Relaxed structures: BaN2

Films of BaN2 with (010) faces were cut to different thicknesses. Each has the bulk's composition, and bare surfaces. The in-plane lattice was held at the bulk's, and all atoms relaxed.

BaN2 (C2/c), relaxed in PBEsol:
{"group": "C2/c", "cell": {"a": 7.059, "b": 4.356, "c": 7.169, "beta": 104.82}, "sites": [["Ba", "4e", 0, 0.2036, 0.25], ["N", "8f", 0.2023, 0.3551, 0.9547]]}

The (010) surface of BaN2 (C2/c), 4.4 Å film, relaxed in PBEsol:
12
Lattice="7.1692 0 0 -1.8061 6.8243 0 0 0 16.0933" pbc="T T F"
N 3.472 2.186 6.62
N 5.476 4.638 6.62
Ba 5.377 0 6.895
Ba 0.889 3.412 7.174
N 2.974 1.486 7.485
N -1.195 5.338 7.485
N 6.558 1.486 8.608
N 2.39 5.338 8.608
Ba 4.474 3.412 8.919
Ba 1.792 0 9.198
N -0.113 2.186 9.473
N 1.891 4.638 9.473

The (010) surface of BaN2 (C2/c), 6.5 Å film, relaxed in PBEsol:
18
Lattice="7.1692 0 0 -1.8061 6.8243 0 0 0 18.2714" pbc="T T F"
N 3.463 2.16 6.573
N 5.485 4.664 6.573
Ba 5.377 0 6.867
N 2.944 1.455 7.38
N -1.166 5.37 7.38
Ba 0.889 3.412 7.596
N 6.471 1.353 8.653
N 2.477 5.471 8.653
Ba 4.474 3.412 9.024
Ba 1.792 0 9.247
N -0.205 2.059 9.618
N 1.983 4.765 9.618
Ba 5.377 0 10.676
N 3.322 1.958 10.891
N 5.626 4.867 10.891
Ba 0.889 3.412 11.405
N 2.803 1.252 11.698
N -1.025 5.572 11.698

The (010) surface of BaN2 (C2/c), 8.7 Å film, relaxed in PBEsol:
24
Lattice="7.1692 0 0 -1.8061 6.8243 0 0 0 20.4495" pbc="T T F"
N 3.35 2.056 6.566
N 5.597 4.768 6.566
Ba 5.377 0 6.853
N 2.893 1.378 7.433
Ba 0.889 3.412 7.445
N -1.114 5.447 7.433
N 6.499 1.353 8.62
N 2.448 5.471 8.62
Ba 4.474 3.412 9.022
Ba 1.792 0 9.429
N -0.192 2.036 9.555
N 1.971 4.789 9.555
N 3.392 2.036 10.894
N 5.555 4.789 10.894
Ba 5.377 0 11.02
Ba 0.889 3.412 11.427
N 2.915 1.353 11.83
N -1.136 5.471 11.83
N 6.477 1.378 13.016
Ba 4.474 3.412 13.004
N 2.471 5.447 13.016
Ba 1.792 0 13.597
N -0.234 2.056 13.883
N 2.013 4.768 13.883
